Relaxed structures from a DFT study of Ni on W's site in WS2 (P63/mmc)

They can include metastable forms and reference structures, such as a clean host or a free molecule. Learned potentials proposed many of the starting structures, and made any amorphous part.

A periodic cell (NiS36W17, charge -1, atomic moments summing to 0.8 μB), relaxed in r2SCAN+rVV10:
54
Lattice="9.5115 0 0 4.7557 8.2372 0 0 0 12.4942" pbc="T T T"
S 1.675 0.905 1.53
S 4.791 0.954 1.506
S 6.339 3.753 1.549
S 7.986 6.425 1.524
S 11.087 6.437 1.54
S 4.767 6.474 1.541
S 7.947 0.997 1.571
S 3.146 3.73 1.564
S 9.495 3.644 1.661
Ni 9.571 1.3 3.001
W 3.238 1.882 3.084
W 6.293 1.94 3.094
W 4.746 4.644 3.105
W 11.072 4.646 3.143
W 7.896 4.651 3.143
W 6.44 7.335 3.077
W 9.529 7.37 3.103
W 12.646 7.369 3.081
S 8.016 1.055 4.524
S 1.594 0.971 4.554
S 4.77 6.501 4.631
S 4.779 0.961 4.677
S 3.161 3.707 4.658
S 6.32 3.739 4.681
S 9.494 3.811 4.727
S 7.959 6.484 4.693
S 11.109 6.49 4.674
S 3.169 1.838 7.787
S 6.34 1.839 7.787
S 9.511 1.839 7.785
S 4.753 4.586 7.786
S 7.925 4.584 7.782
S 11.093 4.584 7.781
S 6.339 7.33 7.787
S 9.512 7.331 7.786
S 12.68 7.33 7.786
W 1.589 0.929 9.346
W 4.76 0.929 9.347
W 7.932 0.929 9.346
W 3.172 3.675 9.345
W 6.346 3.676 9.346
W 9.516 3.675 9.343
W 4.76 6.42 9.346
W 7.931 6.417 9.344
W 11.101 6.417 9.345
S 3.168 1.839 10.906
S 6.341 1.839 10.904
S 9.51 1.84 10.905
S 4.753 4.585 10.905
S 7.927 4.582 10.906
S 11.092 4.582 10.907
S 6.341 7.329 10.904
S 9.511 7.327 10.904
S 12.679 7.329 10.905

A periodic cell (NiS36W17, charge -2), relaxed in r2SCAN+rVV10:
54
Lattice="9.5115 0 0 4.7557 8.2372 0 0 0 12.4942" pbc="T T T"
S 1.708 0.845 1.487
S 4.79 0.879 1.481
S 7.876 0.869 1.496
S 8.014 6.322 1.544
S 11.076 6.323 1.538
S 4.792 6.402 1.525
S 3.169 3.683 1.566
S 6.379 3.702 1.556
S 9.527 3.379 1.845
Ni 9.538 1.227 2.869
W 6.449 7.293 3.049
W 3.279 1.846 3.077
W 6.278 1.868 3.077
W 4.77 4.589 3.103
W 9.545 7.297 3.108
W 12.638 7.284 3.055
W 7.925 4.571 3.189
W 11.127 4.578 3.189
S 1.533 0.996 4.466
S 8.047 1.014 4.456
S 4.793 6.457 4.613
S 4.792 0.892 4.683
S 3.215 3.655 4.677
S 6.329 3.668 4.685
S 7.953 6.447 4.689
S 11.133 6.443 4.697
S 9.521 3.775 4.82
S 3.17 1.834 7.784
S 6.34 1.835 7.784
S 9.51 1.834 7.78
S 4.754 4.584 7.78
S 7.927 4.579 7.774
S 11.094 4.579 7.773
S 6.338 7.328 7.783
S 9.512 7.328 7.78
S 12.681 7.328 7.782
W 1.588 0.925 9.345
W 4.761 0.924 9.345
W 7.932 0.924 9.345
W 3.172 3.672 9.342
W 6.346 3.672 9.342
W 9.516 3.67 9.338
W 4.76 6.416 9.344
W 7.931 6.412 9.339
W 11.101 6.412 9.34
S 3.169 1.836 10.904
S 6.342 1.836 10.905
S 9.511 1.836 10.906
S 4.754 4.58 10.904
S 7.928 4.577 10.902
S 11.092 4.578 10.903
S 6.343 7.324 10.902
S 9.511 7.321 10.901
S 12.678 7.325 10.905

A periodic cell (NiS36W17, charge -3, atomic moments summing to 0.9 μB), relaxed in r2SCAN+rVV10:
54
Lattice="9.5115 0 0 4.7557 8.2372 0 0 0 12.4942" pbc="T T T"
S 1.701 0.89 1.497
S 4.792 0.915 1.488
S 7.875 0.904 1.525
S 4.78 6.418 1.548
S 3.156 3.706 1.592
S 6.377 3.721 1.592
S 7.994 6.368 1.571
S 11.069 6.369 1.559
S 9.518 3.469 1.843
Ni 9.522 1.259 2.914
W 3.278 1.853 3.096
W 6.261 1.877 3.113
W 4.763 4.608 3.131
W 6.42 7.321 3.08
W 9.533 7.349 3.131
W 12.642 7.31 3.081
W 7.932 4.62 3.212
W 11.11 4.627 3.208
S 1.516 1.022 4.489
S 8.016 1.038 4.513
S 4.778 6.472 4.648
S 4.776 0.925 4.732
S 3.192 3.677 4.699
S 6.332 3.697 4.707
S 7.936 6.489 4.71
S 11.128 6.49 4.721
S 9.519 3.827 4.848
S 3.169 1.838 7.809
S 6.343 1.831 7.805
S 9.511 1.837 7.807
S 4.755 4.585 7.808
S 7.923 4.582 7.806
S 11.096 4.58 7.803
S 6.337 7.327 7.809
S 9.512 7.328 7.808
S 12.679 7.33 7.805
W 1.589 0.922 9.373
W 4.761 0.926 9.373
W 7.929 0.921 9.375
W 3.171 3.674 9.373
W 6.345 3.665 9.374
W 9.515 3.673 9.369
W 4.754 6.42 9.374
W 7.927 6.413 9.372
W 11.101 6.41 9.372
S 3.17 1.837 10.937
S 6.343 1.833 10.94
S 9.514 1.837 10.938
S 4.757 4.583 10.939
S 7.926 4.578 10.937
S 11.092 4.579 10.94
S 6.341 7.326 10.937
S 9.512 7.326 10.935
S 12.676 7.327 10.941

A periodic cell (NiS36W17, charge -3, atomic moments summing to 0.9 μB), relaxed in r2SCAN+rVV10:
54
Lattice="9.5115 0 0 4.7557 8.2372 0 0 0 12.4942" pbc="T T T"
S 4.816 0.913 1.523
S 4.848 6.403 1.547
S 8.015 6.44 1.523
S 11.155 6.437 1.487
S 1.667 0.898 1.551
S 8.042 0.92 1.627
S 3.233 3.66 1.553
S 6.423 3.676 1.554
S 9.589 3.672 1.618
W 3.258 1.818 3.096
W 6.349 1.811 3.105
Ni 9.011 2.173 3.115
W 4.826 4.577 3.1
W 8 4.671 3.104
W 11.201 4.668 3.106
W 12.725 7.242 3.1
W 6.437 7.3 3.101
W 9.587 7.327 3.103
S 1.65 0.901 4.624
S 8.03 0.921 4.594
S 3.237 3.658 4.648
S 6.421 3.676 4.649
S 9.595 3.696 4.608
S 4.809 0.914 4.679
S 4.846 6.408 4.655
S 8.012 6.445 4.683
S 11.162 6.445 4.721
S 3.168 1.826 7.798
S 6.342 1.827 7.801
S 9.516 1.833 7.804
S 4.76 4.576 7.803
S 7.926 4.576 7.807
S 11.1 4.575 7.804
S 6.341 7.322 7.802
S 9.512 7.325 7.804
S 12.683 7.324 7.801
W 1.595 0.917 9.367
W 4.759 0.922 9.367
W 7.934 0.92 9.367
W 3.18 3.66 9.367
W 6.347 3.658 9.367
W 9.519 3.667 9.369
W 4.762 6.413 9.368
W 7.931 6.413 9.369
W 11.104 6.411 9.367
S 3.168 1.826 10.939
S 6.344 1.826 10.935
S 9.516 1.83 10.93
S 4.76 4.575 10.933
S 7.923 4.575 10.929
S 11.102 4.576 10.93
S 6.343 7.325 10.936
S 9.516 7.325 10.932
S 12.683 7.325 10.932

A periodic cell (NiS76W37, charge -2), relaxed in r2SCAN+rVV10:
114
Lattice="-11.0967 -8.2372 0 -12.6819 5.4914 0 -6.341 0 -12.4942" pbc="T T T"
S -17.429 -4.434 -10.974
S -23.753 -4.582 -10.929
S -20.571 -4.584 -10.923
S -14.292 -4.583 -10.924
S -25.345 -1.852 -10.943
S -9.544 -1.857 -10.934
S -22.184 -1.834 -10.932
S -19.027 -1.776 -10.939
S -15.845 -1.772 -10.943
S -12.694 -1.84 -10.932
S -23.792 0.899 -10.93
S -20.615 0.928 -10.93
S -17.437 0.947 -10.936
S -14.257 0.928 -10.934
S -11.109 0.894 -10.941
S -19.024 3.664 -10.911
S -15.823 3.652 -10.936
S -15.873 -7.308 -10.827
S -7.916 0.909 -10.833
W -14.207 -6.419 -9.364
W -25.337 -3.671 -9.366
W -22.166 -3.665 -9.373
W -12.7 -3.671 -9.373
W -18.995 -3.606 -9.392
W -15.866 -3.599 -9.392
W -7.988 -0.974 -9.353
W -23.776 -0.934 -9.37
W -20.61 -0.894 -9.372
W -17.434 -0.871 -9.377
W -14.265 -0.894 -9.373
W -11.117 -0.93 -9.366
W -22.214 1.817 -9.367
W -19.025 1.836 -9.364
W -15.84 1.836 -9.368
W -12.671 1.823 -9.369
W -9.563 1.813 -9.362
W -17.383 4.528 -9.354
Ni -17.448 -7.091 -9.323
S -17.428 -4.492 -7.851
S -15.834 -7.335 -7.846
S -20.559 -4.573 -7.83
S -14.304 -4.572 -7.831
S -11.116 -4.594 -7.811
S -25.338 -1.851 -7.79
S -9.556 -1.867 -7.791
S -22.181 -1.837 -7.812
S -19.019 -1.795 -7.82
S -15.852 -1.791 -7.817
S -12.7 -1.844 -7.809
S -20.616 0.92 -7.805
S -17.434 0.935 -7.803
S -14.258 0.922 -7.806
S -11.116 0.895 -7.79
S -7.954 0.885 -7.84
S -15.811 3.642 -7.792
S -19.023 3.651 -7.803
S -12.65 3.656 -7.81
S -17.436 -6.404 -4.691
S -14.265 -6.405 -4.686
S -11.096 -6.403 -4.681
S -22.193 -3.658 -4.684
S -19.021 -3.659 -4.692
S -15.852 -3.66 -4.691
S -12.681 -3.66 -4.684
S -9.512 -3.661 -4.681
S -20.61 -0.914 -4.683
S -17.438 -0.915 -4.688
S -14.265 -0.915 -4.685
S -11.096 -0.915 -4.683
S -7.927 -0.916 -4.686
S -4.753 -0.914 -4.686
S -19.024 1.83 -4.684
S -15.852 1.831 -4.684
S -12.681 1.833 -4.683
S -9.511 1.831 -4.688
S -14.265 4.578 -4.683
W -12.681 -7.32 -3.119
W -20.606 -4.574 -3.124
W -17.437 -4.574 -3.127
W -14.267 -4.574 -3.122
W -11.097 -4.573 -3.115
W -7.928 -4.575 -3.118
W -22.194 -1.829 -3.118
W -19.023 -1.831 -3.123
W -15.852 -1.831 -3.124
W -12.681 -1.831 -3.12
W -9.51 -1.831 -3.119
W -6.34 -1.829 -3.122
W -17.438 0.915 -3.122
W -14.266 0.916 -3.121
W -11.095 0.916 -3.121
W -7.924 0.917 -3.125
W -4.754 0.917 -3.124
W -15.851 3.663 -3.12
W -12.68 3.663 -3.119
S -14.267 -6.405 -1.557
S -11.097 -6.404 -1.553
S -22.19 -3.659 -1.556
S -19.021 -3.66 -1.56
S -15.852 -3.66 -1.56
S -12.683 -3.66 -1.553
S -9.512 -3.66 -1.551
S -6.34 -3.66 -1.557
S -20.607 -0.916 -1.555
S -17.437 -0.916 -1.56
S -14.269 -0.916 -1.559
S -11.096 -0.915 -1.555
S -7.924 -0.913 -1.559
S -4.755 -0.913 -1.559
S -15.852 1.83 -1.558
S -12.681 1.831 -1.557
S -9.509 1.832 -1.561
S -6.34 1.833 -1.562
S -14.267 4.579 -1.555

A periodic cell (NiS76W37), relaxed in r2SCAN+rVV10:
114
Lattice="-11.0967 -8.2372 0 -12.6819 5.4914 0 -6.341 0 -12.4942" pbc="T T T"
S -15.778 -7.394 -11.002
S -9.558 -1.876 -10.972
S -11.106 0.905 -10.953
S -7.982 0.852 -10.996
S -19.021 3.637 -10.974
S -15.799 3.613 -10.973
S -23.747 -4.577 -10.933
S -20.568 -4.553 -10.898
S -14.307 -4.563 -10.895
S -15.866 -1.853 -10.884
S -25.34 -1.843 -10.949
S -22.184 -1.83 -10.924
S -19.011 -1.847 -10.884
S -12.7 -1.843 -10.929
S -23.799 0.906 -10.928
S -20.612 0.902 -10.941
S -17.432 0.898 -10.935
S -14.258 0.902 -10.935
S -17.439 -4.751 -10.666
Ni -17.426 -6.972 -9.587
W -14.216 -6.394 -9.389
W -25.352 -3.678 -9.386
W -22.175 -3.655 -9.355
W -12.697 -3.663 -9.354
W -23.777 -0.923 -9.368
W -20.614 -0.9 -9.357
W -14.259 -0.907 -9.358
W -11.1 -0.929 -9.383
W -7.986 -0.949 -9.436
W -22.2 1.821 -9.379
W -19.022 1.83 -9.391
W -15.844 1.822 -9.378
W -12.671 1.825 -9.377
W -9.556 1.857 -9.39
W -17.371 4.538 -9.437
W -19.011 -3.636 -9.26
W -15.872 -3.639 -9.259
W -17.436 -0.895 -9.337
S -15.918 -7.294 -7.981
S -7.844 0.957 -7.988
S -19.021 3.69 -7.874
S -20.62 -4.593 -7.775
S -14.257 -4.6 -7.777
S -11.097 -4.581 -7.807
S -25.363 -1.853 -7.815
S -22.197 -1.822 -7.795
S -19.041 -1.762 -7.763
S -15.833 -1.765 -7.764
S -12.676 -1.827 -7.802
S -9.514 -1.834 -7.822
S -20.606 0.939 -7.812
S -17.441 0.95 -7.804
S -14.255 0.927 -7.807
S -11.089 0.9 -7.817
S -15.842 3.658 -7.822
S -12.677 3.655 -7.812
S -17.439 -4.404 -7.646
S -17.436 -6.403 -4.686
S -14.267 -6.405 -4.686
S -11.096 -6.406 -4.686
S -22.191 -3.659 -4.686
S -19.021 -3.658 -4.685
S -15.848 -3.658 -4.683
S -12.681 -3.659 -4.684
S -9.511 -3.66 -4.686
S -20.608 -0.914 -4.685
S -17.436 -0.916 -4.686
S -14.264 -0.916 -4.683
S -11.095 -0.915 -4.685
S -7.926 -0.912 -4.689
S -4.755 -0.911 -4.691
S -19.023 1.832 -4.688
S -15.851 1.83 -4.688
S -12.679 1.83 -4.688
S -9.507 1.829 -4.688
S -14.266 4.578 -4.689
W -12.681 -7.321 -3.125
W -20.605 -4.576 -3.126
W -17.435 -4.573 -3.125
W -14.264 -4.574 -3.122
W -11.095 -4.575 -3.125
W -7.927 -4.574 -3.125
W -22.193 -1.829 -3.124
W -19.022 -1.829 -3.125
W -15.85 -1.829 -3.122
W -12.679 -1.83 -3.122
W -9.51 -1.83 -3.125
W -6.34 -1.828 -3.129
W -17.438 0.916 -3.127
W -14.265 0.915 -3.126
W -11.094 0.915 -3.126
W -7.923 0.916 -3.125
W -4.755 0.917 -3.126
W -15.852 3.662 -3.13
W -12.681 3.661 -3.128
S -14.266 -6.406 -1.564
S -11.096 -6.405 -1.563
S -22.192 -3.662 -1.566
S -19.022 -3.659 -1.564
S -15.85 -3.659 -1.561
S -12.677 -3.661 -1.559
S -9.512 -3.66 -1.561
S -6.341 -3.659 -1.566
S -20.607 -0.912 -1.564
S -17.437 -0.912 -1.564
S -14.264 -0.913 -1.562
S -11.094 -0.915 -1.562
S -7.924 -0.915 -1.565
S -4.755 -0.915 -1.568
S -15.852 1.832 -1.568
S -12.68 1.831 -1.566
S -9.509 1.83 -1.566
S -6.339 1.833 -1.564
S -14.267 4.574 -1.568

A periodic cell (NiS76W37, charge -3, atomic moments summing to 0.9 μB), relaxed in r2SCAN+rVV10:
114
Lattice="-11.0967 -8.2372 0 -12.6819 5.4914 0 -6.341 0 -12.4942" pbc="T T T"
S -17.44 -4.484 -10.994
S -25.343 -1.852 -10.951
S -19.026 -1.792 -10.951
S -15.851 -1.796 -10.953
S -11.108 0.897 -10.951
S -23.766 -4.585 -10.928
S -20.602 -4.575 -10.934
S -14.271 -4.579 -10.933
S -22.185 -1.827 -10.936
S -12.689 -1.833 -10.932
S -9.532 -1.84 -10.935
S -23.781 0.906 -10.932
S -20.61 0.929 -10.931
S -17.437 0.938 -10.935
S -14.263 0.919 -10.936
S -19.022 3.672 -10.903
S -15.828 3.655 -10.937
S -15.884 -7.285 -10.811
S -7.883 0.958 -10.806
W -14.177 -6.4 -9.36
W -25.347 -3.668 -9.365
W -22.179 -3.658 -9.376
W -12.69 -3.666 -9.376
W -19.029 -3.624 -9.408
W -15.847 -3.626 -9.408
W -23.777 -0.934 -9.372
W -20.602 -0.899 -9.375
W -17.437 -0.895 -9.383
W -14.278 -0.906 -9.376
W -11.108 -0.919 -9.366
W -22.205 1.827 -9.368
W -19.023 1.833 -9.364
W -15.84 1.831 -9.37
W -12.674 1.812 -9.37
W -9.595 1.843 -9.359
Ni -17.436 -7.049 -9.279
W -7.984 -0.963 -9.345
W -17.375 4.529 -9.345
S -17.438 -4.614 -7.913
S -15.818 -7.335 -7.822
S -20.583 -4.555 -7.829
S -14.29 -4.56 -7.832
S -11.107 -4.587 -7.813
S -9.549 -1.856 -7.786
S -25.331 -1.85 -7.78
S -22.181 -1.829 -7.813
S -19.014 -1.82 -7.823
S -15.863 -1.825 -7.822
S -12.697 -1.837 -7.814
S -20.611 0.918 -7.807
S -17.434 0.92 -7.809
S -14.264 0.91 -7.808
S -11.12 0.897 -7.779
S -7.951 0.908 -7.826
S -15.811 3.637 -7.786
S -19.021 3.652 -7.801
S -12.66 3.652 -7.812
S -17.436 -6.406 -4.69
S -14.266 -6.406 -4.686
S -11.096 -6.404 -4.683
S -22.194 -3.659 -4.685
S -19.02 -3.661 -4.694
S -15.854 -3.662 -4.693
S -12.68 -3.66 -4.685
S -9.512 -3.661 -4.683
S -20.61 -0.915 -4.684
S -17.438 -0.915 -4.689
S -14.265 -0.916 -4.685
S -11.096 -0.916 -4.684
S -7.926 -0.916 -4.686
S -4.754 -0.915 -4.686
S -19.023 1.83 -4.685
S -15.852 1.831 -4.684
S -12.681 1.832 -4.683
S -9.511 1.831 -4.688
S -14.265 4.577 -4.683
W -12.68 -7.32 -3.121
W -20.606 -4.574 -3.125
W -17.437 -4.575 -3.128
W -14.267 -4.574 -3.124
W -11.096 -4.574 -3.118
W -7.927 -4.575 -3.121
W -22.194 -1.829 -3.121
W -19.023 -1.832 -3.126
W -15.853 -1.832 -3.127
W -12.681 -1.832 -3.121
W -9.51 -1.831 -3.12
W -6.34 -1.83 -3.124
W -17.438 0.915 -3.123
W -14.266 0.915 -3.122
W -11.096 0.915 -3.123
W -7.924 0.917 -3.126
W -4.755 0.916 -3.124
W -15.851 3.663 -3.121
W -12.681 3.662 -3.12
S -14.266 -6.405 -1.56
S -11.096 -6.404 -1.556
S -22.191 -3.66 -1.559
S -19.021 -3.661 -1.563
S -15.853 -3.661 -1.563
S -12.682 -3.661 -1.555
S -9.512 -3.661 -1.554
S -6.34 -3.66 -1.559
S -20.608 -0.916 -1.559
S -17.438 -0.917 -1.563
S -14.269 -0.917 -1.562
S -11.096 -0.915 -1.558
S -7.924 -0.914 -1.562
S -4.755 -0.913 -1.561
S -15.852 1.83 -1.561
S -12.681 1.83 -1.559
S -9.51 1.832 -1.564
S -6.34 1.832 -1.563
S -14.267 4.579 -1.557

A periodic cell (NiS76W37, charge -1, atomic moments summing to 0.8 μB), relaxed in r2SCAN+rVV10:
114
Lattice="-11.0967 -8.2372 0 -12.6819 5.4914 0 -6.341 0 -12.4942" pbc="T T T"
S -15.772 -7.38 -10.999
S -9.567 -1.861 -10.959
S -25.337 -1.84 -10.955
S -11.127 0.911 -10.953
S -7.994 0.878 -10.979
S -15.813 3.62 -10.962
S -19.035 3.651 -10.965
S -23.765 -4.578 -10.927
S -20.591 -4.54 -10.895
S -14.313 -4.549 -10.894
S -19.017 -1.856 -10.881
S -15.881 -1.857 -10.884
S -22.192 -1.823 -10.919
S -12.71 -1.832 -10.923
S -23.803 0.915 -10.923
S -20.62 0.913 -10.934
S -17.445 0.904 -10.926
S -14.277 0.906 -10.927
S -17.45 -4.775 -10.671
Ni -17.429 -6.967 -9.59
W -14.201 -6.391 -9.39
W -25.361 -3.668 -9.382
W -12.701 -3.655 -9.354
W -22.195 -3.65 -9.352
W -23.785 -0.919 -9.365
W -20.615 -0.898 -9.355
W -14.282 -0.906 -9.354
W -11.114 -0.916 -9.376
W -7.996 -0.929 -9.428
W -22.206 1.831 -9.374
W -19.033 1.839 -9.385
W -15.857 1.828 -9.37
W -12.689 1.824 -9.369
W -9.586 1.865 -9.382
W -17.383 4.556 -9.431
W -19.046 -3.647 -9.263
W -15.868 -3.642 -9.264
W -17.446 -0.901 -9.334
S -15.924 -7.267 -7.988
S -7.841 1 -8.003
S -19.033 3.704 -7.868
S -20.643 -4.577 -7.769
S -14.263 -4.59 -7.78
S -11.102 -4.573 -7.807
S -25.362 -1.846 -7.805
S -22.201 -1.814 -7.796
S -19.047 -1.777 -7.765
S -15.851 -1.779 -7.762
S -12.69 -1.821 -7.801
S -9.524 -1.819 -7.816
S -20.613 0.939 -7.809
S -17.455 0.947 -7.802
S -14.273 0.925 -7.801
S -11.111 0.907 -7.8
S -15.855 3.668 -7.82
S -12.693 3.659 -7.808
S -17.45 -4.422 -7.648
S -17.436 -6.405 -4.685
S -14.268 -6.406 -4.684
S -11.096 -6.407 -4.682
S -22.192 -3.66 -4.683
S -19.022 -3.66 -4.684
S -15.849 -3.66 -4.682
S -12.681 -3.661 -4.681
S -9.512 -3.661 -4.682
S -20.609 -0.915 -4.681
S -17.437 -0.917 -4.682
S -14.265 -0.917 -4.68
S -11.096 -0.917 -4.681
S -7.927 -0.913 -4.686
S -4.756 -0.912 -4.688
S -19.024 1.831 -4.684
S -15.852 1.829 -4.684
S -12.681 1.829 -4.683
S -9.508 1.828 -4.685
S -14.267 4.576 -4.685
W -12.682 -7.322 -3.122
W -20.606 -4.576 -3.123
W -17.436 -4.575 -3.124
W -14.266 -4.575 -3.119
W -11.096 -4.577 -3.12
W -7.927 -4.575 -3.122
W -22.193 -1.831 -3.12
W -19.023 -1.831 -3.121
W -15.851 -1.832 -3.12
W -12.68 -1.832 -3.118
W -9.51 -1.831 -3.121
W -6.341 -1.829 -3.125
W -17.438 0.915 -3.123
W -14.266 0.914 -3.122
W -11.095 0.914 -3.122
W -7.923 0.915 -3.122
W -4.756 0.917 -3.123
W -15.853 3.661 -3.126
W -12.681 3.66 -3.123
S -14.267 -6.407 -1.561
S -11.096 -6.407 -1.558
S -22.192 -3.663 -1.561
S -19.022 -3.661 -1.561
S -15.851 -3.661 -1.558
S -12.678 -3.663 -1.555
S -9.513 -3.662 -1.557
S -6.341 -3.659 -1.562
S -20.607 -0.914 -1.56
S -17.437 -0.914 -1.561
S -14.265 -0.916 -1.558
S -11.094 -0.916 -1.558
S -7.924 -0.916 -1.561
S -4.756 -0.915 -1.564
S -15.852 1.831 -1.563
S -12.68 1.83 -1.562
S -9.509 1.829 -1.563
S -6.34 1.832 -1.561
S -14.268 4.574 -1.563

A periodic cell (NiS76W37, charge +1, atomic moments summing to 0.9 μB), relaxed in r2SCAN+rVV10:
114
Lattice="-11.0967 -8.2372 0 -12.6819 5.4914 0 -6.341 0 -12.4942" pbc="T T T"
S -15.776 -7.405 -11.007
S -25.334 -1.853 -10.95
S -9.548 -1.868 -10.966
S -11.106 0.898 -10.954
S -7.954 0.867 -10.984
S -19.024 3.631 -10.972
S -15.804 3.608 -10.97
S -23.75 -4.584 -10.936
S -20.569 -4.56 -10.892
S -14.326 -4.578 -10.885
S -15.868 -1.85 -10.887
S -12.698 -1.851 -10.929
S -22.186 -1.836 -10.926
S -19.012 -1.845 -10.89
S -23.801 0.906 -10.93
S -20.616 0.904 -10.941
S -17.434 0.897 -10.935
S -14.258 0.899 -10.934
S -17.444 -4.723 -10.692
Ni -17.397 -6.9 -9.595
W -14.226 -6.437 -9.395
W -25.351 -3.684 -9.385
W -22.181 -3.661 -9.356
W -12.702 -3.673 -9.356
W -23.776 -0.922 -9.37
W -20.618 -0.902 -9.361
W -14.257 -0.913 -9.36
W -11.099 -0.931 -9.382
W -7.967 -0.946 -9.429
W -22.202 1.821 -9.379
W -19.025 1.827 -9.388
W -15.846 1.817 -9.377
W -12.672 1.823 -9.377
W -9.549 1.835 -9.39
W -17.383 4.531 -9.433
W -19.017 -3.618 -9.259
W -15.894 -3.621 -9.255
W -17.439 -0.897 -9.338
S -15.91 -7.305 -7.963
S -7.818 0.979 -7.986
S -19.022 3.682 -7.864
S -20.618 -4.596 -7.779
S -14.278 -4.615 -7.788
S -11.101 -4.582 -7.806
S -25.359 -1.859 -7.818
S -22.198 -1.826 -7.798
S -19.047 -1.755 -7.761
S -15.834 -1.759 -7.761
S -12.676 -1.837 -7.802
S -9.508 -1.83 -7.822
S -20.612 0.934 -7.811
S -17.443 0.945 -7.802
S -14.254 0.922 -7.808
S -11.088 0.895 -7.815
S -12.678 3.65 -7.809
S -15.844 3.652 -7.822
S -17.447 -4.377 -7.631
S -17.436 -6.403 -4.683
S -14.268 -6.406 -4.684
S -11.097 -6.406 -4.685
S -22.191 -3.66 -4.685
S -19.022 -3.658 -4.682
S -15.849 -3.658 -4.68
S -12.683 -3.66 -4.683
S -9.511 -3.66 -4.686
S -20.608 -0.914 -4.683
S -17.436 -0.916 -4.682
S -14.266 -0.916 -4.682
S -11.096 -0.916 -4.685
S -7.926 -0.912 -4.687
S -4.756 -0.911 -4.688
S -19.024 1.832 -4.685
S -15.852 1.829 -4.686
S -12.68 1.829 -4.686
S -9.507 1.829 -4.686
S -14.267 4.578 -4.687
W -12.681 -7.322 -3.124
W -20.606 -4.577 -3.125
W -17.435 -4.574 -3.122
W -14.265 -4.575 -3.121
W -11.096 -4.575 -3.125
W -7.928 -4.574 -3.124
W -22.193 -1.83 -3.124
W -19.023 -1.829 -3.122
W -15.85 -1.829 -3.119
W -12.68 -1.831 -3.122
W -9.51 -1.83 -3.125
W -6.341 -1.829 -3.126
W -17.438 0.916 -3.124
W -14.266 0.915 -3.125
W -11.094 0.915 -3.125
W -7.923 0.916 -3.123
W -4.755 0.916 -3.123
W -15.853 3.662 -3.128
W -12.681 3.66 -3.127
S -14.266 -6.407 -1.562
S -11.096 -6.405 -1.564
S -22.192 -3.663 -1.566
S -19.023 -3.66 -1.562
S -15.849 -3.66 -1.559
S -12.677 -3.661 -1.56
S -9.514 -3.66 -1.562
S -6.343 -3.659 -1.564
S -20.608 -0.913 -1.563
S -17.438 -0.913 -1.561
S -14.264 -0.914 -1.561
S -11.094 -0.915 -1.563
S -7.926 -0.916 -1.563
S -4.755 -0.916 -1.566
S -15.852 1.831 -1.566
S -12.68 1.831 -1.566
S -9.51 1.83 -1.564
S -6.34 1.832 -1.562
S -14.267 4.574 -1.567

A periodic cell (NiS76W37, charge -2), relaxed in r2SCAN+rVV10:
114
Lattice="-11.0967 -8.2372 0 -12.6819 5.4914 0 -6.341 0 -12.4942" pbc="T T T"
S -15.743 -7.377 -10.999
S -25.304 -1.85 -10.97
S -9.534 -1.876 -10.969
S -11.098 0.897 -10.971
S -7.97 0.868 -10.991
S -18.998 3.643 -10.968
S -15.78 3.613 -10.971
S -23.735 -4.591 -10.933
S -14.26 -4.553 -10.907
S -20.561 -4.548 -10.906
S -18.977 -1.885 -10.887
S -15.848 -1.886 -10.893
S -22.155 -1.836 -10.925
S -12.675 -1.843 -10.929
S -23.761 0.898 -10.929
S -20.58 0.896 -10.942
S -17.41 0.883 -10.93
S -14.247 0.89 -10.935
S -17.41 -4.85 -10.652
Ni -17.409 -6.994 -9.606
W -14.149 -6.383 -9.393
W -25.331 -3.676 -9.388
W -22.163 -3.664 -9.362
W -12.657 -3.668 -9.363
W -23.752 -0.94 -9.372
W -20.571 -0.914 -9.363
W -14.258 -0.923 -9.362
W -11.079 -0.926 -9.385
W -7.969 -0.941 -9.439
W -22.167 1.815 -9.381
W -18.997 1.824 -9.393
W -15.823 1.818 -9.378
W -12.657 1.803 -9.377
W -9.574 1.858 -9.39
W -17.344 4.549 -9.438
W -19.022 -3.677 -9.273
W -15.803 -3.672 -9.276
W -17.41 -0.929 -9.34
S -15.909 -7.248 -8.009
S -7.809 0.999 -8.016
S -19 3.694 -7.88
S -20.616 -4.591 -7.779
S -14.208 -4.596 -7.784
S -11.06 -4.589 -7.814
S -25.328 -1.859 -7.802
S -22.164 -1.829 -7.805
S -19.007 -1.809 -7.77
S -15.819 -1.812 -7.767
S -12.655 -1.831 -7.812
S -9.49 -1.833 -7.825
S -20.574 0.923 -7.817
S -17.419 0.927 -7.814
S -14.244 0.908 -7.81
S -11.081 0.892 -7.801
S -12.663 3.644 -7.819
S -15.822 3.66 -7.824
S -17.412 -4.469 -7.643
S -17.438 -6.405 -4.693
S -14.269 -6.406 -4.69
S -11.098 -6.406 -4.687
S -22.194 -3.659 -4.689
S -19.023 -3.661 -4.694
S -15.851 -3.662 -4.692
S -12.681 -3.661 -4.687
S -9.513 -3.661 -4.687
S -20.61 -0.915 -4.688
S -17.438 -0.916 -4.691
S -14.265 -0.917 -4.687
S -11.097 -0.918 -4.687
S -7.928 -0.914 -4.692
S -4.757 -0.911 -4.694
S -19.025 1.831 -4.691
S -15.853 1.83 -4.691
S -12.682 1.83 -4.69
S -9.509 1.828 -4.692
S -14.267 4.577 -4.69
W -12.683 -7.322 -3.127
W -20.607 -4.576 -3.13
W -17.437 -4.574 -3.132
W -14.267 -4.575 -3.125
W -11.097 -4.576 -3.125
W -7.928 -4.575 -3.127
W -22.194 -1.83 -3.125
W -19.024 -1.831 -3.129
W -15.852 -1.833 -3.128
W -12.681 -1.832 -3.123
W -9.511 -1.831 -3.125
W -6.341 -1.829 -3.131
W -17.439 0.916 -3.129
W -14.267 0.915 -3.128
W -11.096 0.914 -3.129
W -7.924 0.915 -3.129
W -4.757 0.917 -3.129
W -15.854 3.662 -3.131
W -12.682 3.661 -3.128
S -14.269 -6.406 -1.566
S -11.097 -6.407 -1.562
S -22.192 -3.663 -1.566
S -19.022 -3.661 -1.569
S -15.854 -3.661 -1.564
S -12.68 -3.663 -1.56
S -9.514 -3.663 -1.56
S -6.341 -3.66 -1.567
S -20.607 -0.915 -1.566
S -17.438 -0.915 -1.568
S -14.268 -0.916 -1.564
S -11.096 -0.915 -1.562
S -7.925 -0.915 -1.566
S -4.756 -0.915 -1.569
S -15.853 1.831 -1.569
S -12.681 1.83 -1.567
S -9.51 1.83 -1.569
S -6.341 1.833 -1.567
S -14.269 4.575 -1.567
